KIrO2 (P-3m1)

KIrO2 was built from NaIrS2 (P-3m1) by replacing Na by K, then replacing S by O.

How was it computed?
Structure relaxed by HSE06 in our DFT code. Relaxed separately: r2SCAN (our DFT code) and Hartree-Fock+SOC (our DFT code).

Computing times, on virtual CPUs of a shared AMD EPYC server
Method | k-points | One run
HSE06 (our DFT code) | 10×10×5 | 28 s on 2 CPUs
r2SCAN (our DFT code) | 10×10×5 | 15 s on 1 CPU
mBJ (VASP) | 10×10×5 | not given
Hartree-Fock+SOC (our DFT code) | 5×5×3 | 1.8 min on 2 CPUs
One run is the wall time to compute the 4-atom cell from scratch, at fixed geometry with those k-points, plus any analysis of its bands, orbitals and charges, which differs between methods. Semilocal runs correct the energies, forces and stresses of Hartree-Fock+SOC (our DFT code) for a coarse k-mesh, and a single run's time leaves them out.

Hartree-Fock is exact exchange with no correlation, and so no screening. Hartree-Fock typically makes a semiconductor's gap 5.9 eV too wide.

Where are the atoms?
The crystal is trigonal (P-3m1). Its primitive cell in JSON:
{"lattice_angstrom": [[3.2068, 0.0, 0.0], [-1.6034, 2.7772, 0.0], [0.0, 0.0, 5.9568]], "species": ["K", "O", "O", "Ir"], "fractional": [[0.0, 0.0, 0.0], [0.3333, 0.6667, 0.3385], [0.6667, 0.3333, 0.6615], [0.0, 0.0, 0.5]]}

What is known of its stability?
At 0 K, PBEsol in our DFT code finds no imaginary vibration at the zone centre.

What does the calculation predict?
Property | Method and value
Band gap (eV) | HSE06 gives 3.29, r2SCAN gives 2.16, Hartree-Fock+SOC gives 11.44
Formation energy (eV/atom) | HSE06 gives −0.929, r2SCAN gives −1.015
Volume per atom (Å³) | HSE06 gives 13.26, r2SCAN gives 13.38, Hartree-Fock+SOC gives 13.65
Bulk modulus (GPa) | HSE06 gives 126, r2SCAN gives 123, Hartree-Fock+SOC gives 130
Harmonic-mean electron mass (m_e) | r2SCAN gives 0.944
Harmonic-mean hole mass (m_e) | r2SCAN gives 1.98

In HSE06 the gap is indirect. mBJ in the program VASP disagrees on the harmonic-mean electron mass, giving 1.324 m_e. GAM in the program VASP disagrees on the formation energy, giving −0.587 eV/atom.